Triclinic CsRb3Li4Si2O8 from first principles

CsRb3Li4Si2O8 was derived from Rb2Li2SiO4 (P-1) by replacing 25% of the Rb by Cs in an ordered pattern.

How was it computed?
r2SCAN: meta-GGA DFT (VASP), gave the structure
HSE06: hybrid DFT (VASP), at the r2SCAN geometry
PBEsol: plane-wave DFT (VASP), relaxed for itself

Computing times, on virtual CPUs of a shared Intel Xeon server
Method | k-points | One run
r2SCAN (VASP) | 4×4×3 | 7 min on 2 CPUs
PBEsol (VASP) | 4×4×3 | 6.5 min on 1 CPU
MS-PBEl (VASP) | 4×4×3 | 10 min on 1 CPU
mBJ (VASP) | 4×4×3 | 10 min on 1 CPU
PBE0 (VASP) | 2×2×2 | 3.2 min on 8 CPUs
HSE06 (VASP) | 2×2×2 | 2.7 min on 8 CPUs
One run is the wall time to compute the 18-atom cell from scratch, at fixed geometry with those k-points, plus any analysis of its bands, orbitals and charges, which differs between methods.

What does the calculation predict?
Band gap (eV): r2SCAN gives 4.85, HSE06 gives 5.80, PBEsol gives 4.12
Formation energy (eV/atom): r2SCAN gives −2.432, PBEsol gives −2.277
Volume per atom (Å³): r2SCAN gives 14.55, PBEsol gives 14.44
Harmonic-mean electron mass (m_e): r2SCAN gives 0.472, PBEsol gives 0.444

In r2SCAN the gap is indirect; the valence edge is mainly O p; the conduction edge is mainly O s and Rb s.

What is known of its stability?
At 0 K, the machine-learned potential SevenNet-0+D3(BJ) finds no imaginary vibration in a supercell of 72 atoms.

Where are the atoms?
Triclinic, P1 (No. 1), with a = 5.495 Å, b = 5.686 Å, c = 8.742 Å, α = 83.4°, β = 75.0°, γ = 86.3°
Li (0.199, 0.593, 0.421), (0.801, 0.409, 0.581), (0.429, 0.185, 0.439), (0.572, 0.815, 0.562)
O (0.140, 0.359, 0.612), (0.859, 0.642, 0.390), (0.227, 0.204, 0.899), (0.770, 0.791, 0.100), (0.425, 0.864, 0.383), (0.577, 0.135, 0.620), (0.499, 0.558, 0.718), (0.499, 0.443, 0.283)
Si (0.352, 0.314, 0.718), (0.647, 0.686, 0.282)
Cs (0.029, 0.157, 0.263)
Rb (0.977, 0.850, 0.733), (0.294, 0.724, 0.017), (0.705, 0.272, 0.978)